Computed properties of Sr4Tl2Ge2BiAs (Pm)

This crystal was derived from Sr2AlGeAs (P21/m) by replacing 50% of the As by Bi in an ordered pattern, then replacing Al by Tl.

Method
We optimised the atoms and lattice with plane-wave PBEsol in GPAW, keeping the symmetry.

Computing times, on virtual CPUs of a shared Intel Xeon server
Method | k-points | One run
PBEsol (GPAW) | 4×8×4 | 2.7 min on 6 CPUs
r2SCAN (VASP) | 4×8×4 | not given
mBEEF (VASP) | 4×8×4 | not given
One run is the wall time to compute the 10-atom cell from scratch, at fixed geometry with those k-points, plus any analysis of its bands, orbitals and charges, which differs between methods.

An atom moved by 0.9 Å as the cell relaxed, so its bonds may not be those that it was built with. The cell's proportions changed by 29% as it relaxed. The density of states is a broadened average over interpolated bands, and can be 20% or more from the value at the Fermi level itself.

Structure
The crystal is monoclinic (Pm). Its primitive cell in extended XYZ format, in Å:
10
Lattice="6.9507 0 0.8159 0 4.686 0 -1.5472 0 9.5382" pbc="T T T"
Tl 2.445 3.515 6.381
Tl 2.828 1.172 3.875
Ge 4.383 3.515 4.216
Ge 0.964 1.172 6.029
Bi 4.024 3.515 8.999
As 1.383 1.172 1.44
Sr 0.599 3.515 3.386
Sr 4.795 1.172 6.742
Sr 0.425 3.515 9.002
Sr 5.172 1.172 1.701

Properties
Method | Formation energy (eV/atom) | Volume per atom (Å³) | Density of states at E_F (states/eV per atom)
PBEsol | −0.568 | 31.66 | 0.15

It has no band gap in PBEsol. The machine-learned potential PET-OMAD-S has no result, as it relaxes the parent to another structure.